Relaxed structures: MgHgSe2

Films of MgHgSe2 with (110) faces were cut to different thicknesses. Each has the bulk's composition, and bare surfaces. The in-plane lattice was held at the bulk's, and all atoms relaxed.

The (110) surface of MgHgSe2 (I-42d), 4.2 Å film, relaxed in HSE06:
8
Lattice="7.4422 0.0148 0 -2.5503 6.9916 0 0 0 15.227" pbc="T T F"
Se 0.254 2.435 6.297
Se 2.526 6.064 6.408
Hg 7.297 0.045 7.326
Mg 2.204 3.724 7.279
Mg 3.479 0.228 7.948
Hg 6.022 3.541 7.901
Se 3.802 2.568 8.819
Se -1.021 5.931 8.93

The (110) surface of MgHgSe2 (I-42d), 4.2 Å film, relaxed in PBEsol:
8
Lattice="7.4177 0 0 -2.5557 6.9635 0 0 0 15.227" pbc="T T F"
Se 0.263 2.397 6.299
Se 2.508 6.054 6.383
Hg 7.276 0.001 7.349
Mg 2.17 3.735 7.318
Mg 3.448 0.253 7.909
Hg 5.998 3.483 7.878
Se 3.786 2.572 8.844
Se -1.015 5.879 8.928

The (110) surface of MgHgSe2 (I-42d), 4.2 Å film, relaxed in r2SCAN:
8
Lattice="7.4437 0.0145 0 -2.551 6.9929 0 0 0 15.227" pbc="T T F"
Se 0.275 2.418 6.284
Se 2.517 6.086 6.408
Mg 2.19 3.747 7.281
Hg 7.302 0.018 7.351
Mg 3.466 0.251 7.946
Hg 6.026 3.515 7.876
Se 3.792 2.59 8.819
Se -1.001 5.915 8.943

The (110) surface of MgHgSe2 (I-42d), 6.4 Å film, relaxed in HSE06:
12
Lattice="7.4422 0.0148 0 -2.5503 6.9916 0 0 0 17.3502" pbc="T T F"
Se 0.049 2.627 6.326
Se 2.343 6.055 6.459
Mg 2.303 3.59 6.944
Hg 7.165 0.151 6.956
Se 3.831 2.511 8.637
Hg -0.988 3.295 8.675
Se -1.141 6.033 8.713
Mg 1.3 6.909 8.675
Mg 7.311 0.119 10.406
Hg 2.222 3.717 10.394
Se 2.461 6.224 10.891
Se -0.004 2.552 11.025

The (110) surface of MgHgSe2 (I-42d), 6.4 Å film, relaxed in PBEsol:
12
Lattice="7.4177 0 0 -2.5557 6.9635 0 0 0 17.3502" pbc="T T F"
Se 0.024 2.602 6.32
Se 2.308 6.034 6.449
Hg 7.132 0.124 7.012
Mg 2.266 3.576 6.989
Se 3.842 2.494 8.643
Hg -0.952 3.254 8.675
Se -1.142 5.979 8.708
Mg 1.291 6.867 8.675
Hg 2.217 3.707 10.338
Mg 7.273 0.123 10.361
Se 2.424 6.199 10.901
Se -0.003 2.563 11.03

The (110) surface of MgHgSe2 (I-42d), 6.4 Å film, relaxed in r2SCAN:
12
Lattice="7.4437 0.0145 0 -2.551 6.9929 0 0 0 17.3502" pbc="T T F"
Se 0.049 2.624 6.305
Se 2.327 6.062 6.462
Mg 2.298 3.597 6.939
Hg 7.158 0.145 6.988
Se 3.842 2.514 8.612
Hg -0.943 3.264 8.675
Se -1.141 6.023 8.739
Mg 1.287 6.919 8.675
Mg 7.305 0.122 10.411
Hg 2.225 3.727 10.362
Se 2.45 6.238 10.888
Se 0 2.553 11.045

The (110) surface of MgHgSe2 (I-42d), 8.5 Å film, relaxed in HSE06:
16
Lattice="7.4422 0.0148 0 -2.5503 6.9916 0 0 0 19.4734" pbc="T T F"
Se 0.103 2.606 6.26
Se 2.37 6.055 6.412
Hg 7.149 0.177 7.061
Mg 2.246 3.642 7.122
Hg -1.174 3.458 8.361
Mg 1.259 6.946 8.527
Se 3.798 2.528 8.752
Se -1.18 6.101 8.811
Se 0.077 2.521 10.721
Se 2.541 6.108 10.663
Mg -2.462 6.939 10.947
Hg 2.547 3.466 11.112
Hg 3.428 0.17 12.413
Mg 5.967 3.65 12.352
Se -1.351 6.047 13.062
Se 3.824 2.613 13.213

The (110) surface of MgHgSe2 (I-42d), 8.5 Å film, relaxed in PBEsol:
16
Lattice="7.4177 0 0 -2.5557 6.9635 0 0 0 19.4734" pbc="T T F"
Se 0.099 2.579 6.265
Se 2.338 6.025 6.41
Hg 7.104 0.16 7.121
Mg 2.206 3.634 7.207
Hg -1.143 3.438 8.367
Mg 1.239 6.918 8.523
Se 3.81 2.517 8.791
Se -1.191 6.065 8.828
Se 2.517 6.065 10.645
Se 0.101 2.517 10.683
Mg -2.47 6.918 10.95
Hg 2.566 3.438 11.106
Mg 5.915 3.634 12.267
Hg 3.395 0.16 12.352
Se -1.371 6.024 13.063
Se 3.807 2.579 13.208

The (110) surface of MgHgSe2 (I-42d), 8.5 Å film, relaxed in r2SCAN:
16
Lattice="7.4437 0.0145 0 -2.551 6.9929 0 0 0 19.4734" pbc="T T F"
Se 0.115 2.6 6.244
Se 2.362 6.055 6.41
Hg 7.141 0.175 7.088
Mg 2.241 3.648 7.136
Hg -1.171 3.456 8.338
Mg 1.257 6.954 8.522
Se 3.801 2.529 8.755
Se -1.173 6.103 8.831
Se 2.549 6.11 10.643
Se 0.079 2.522 10.718
Mg -2.465 6.947 10.951
Hg 2.551 3.463 11.136
Mg 5.963 3.655 12.338
Hg 3.419 0.168 12.385
Se -1.36 6.048 13.063
Se 3.837 2.607 13.23

The (110) surface of MgHgSe2 (I-42d), 10.6 Å film, relaxed in HSE06:
20
Lattice="7.4422 0.0148 0 -2.5503 6.9916 0 0 0 21.5967" pbc="T T F"
Se 0.02 2.651 6.296
Se 2.311 6.077 6.429
Hg 7.102 0.199 7
Mg 2.221 3.642 7.028
Hg -1.094 3.434 8.543
Se 3.798 2.517 8.626
Mg 1.238 6.928 8.597
Se -1.204 6.108 8.725
Se 2.506 6.126 10.737
Hg 2.536 3.44 10.798
Mg -2.476 6.94 10.798
Se 0.005 2.544 10.86
Se -1.257 6.032 12.871
Se 3.838 2.574 12.97
Mg -1.185 3.457 13
Hg 1.291 6.85 13.053
Hg 7.152 0.271 14.597
Mg 2.238 3.667 14.569
Se -0.017 2.744 15.167
Se 2.41 6.074 15.3

The (110) surface of MgHgSe2 (I-42d), 10.6 Å film, relaxed in PBEsol:
20
Lattice="7.4177 0 0 -2.5557 6.9635 0 0 0 21.5967" pbc="T T F"
Se -0.001 2.629 6.31
Se 2.274 6.049 6.434
Hg 7.056 0.182 7.065
Mg 2.179 3.63 7.107
Hg -1.072 3.408 8.561
Mg 1.221 6.891 8.605
Se 3.806 2.499 8.65
Se -1.213 6.068 8.736
Se 2.482 6.078 10.737
Hg 2.539 3.406 10.798
Mg -2.482 6.912 10.798
Se 0.011 2.539 10.86
Se 3.828 2.53 12.946
Se -1.253 6.012 12.861
Mg -1.186 3.443 12.991
Hg 1.293 6.796 13.035
Hg 7.122 0.277 14.532
Mg 2.205 3.667 14.49
Se -0.034 2.745 15.163
Se 2.393 6.058 15.286

The (110) surface of MgHgSe2 (I-42d), 10.6 Å film, relaxed in r2SCAN:
20
Lattice="7.4437 0.0145 0 -2.551 6.9929 0 0 0 21.5967" pbc="T T F"
Se 0.021 2.654 6.284
Se 2.293 6.076 6.429
Hg 7.083 0.204 7.018
Mg 2.217 3.644 7.036
Se 3.808 2.517 8.616
Hg -1.062 3.425 8.553
Mg 1.228 6.935 8.593
Se -1.205 6.111 8.734
Se 2.51 6.128 10.718
Hg 2.55 3.431 10.798
Mg -2.477 6.941 10.798
Se 0.005 2.54 10.879
Se -1.259 6.033 12.863
Se 3.842 2.565 12.981
Mg -1.195 3.465 13.004
Hg 1.312 6.825 13.044
Hg 7.142 0.288 14.578
Mg 2.235 3.671 14.56
Se -0.021 2.761 15.168
Se 2.408 6.074 15.313
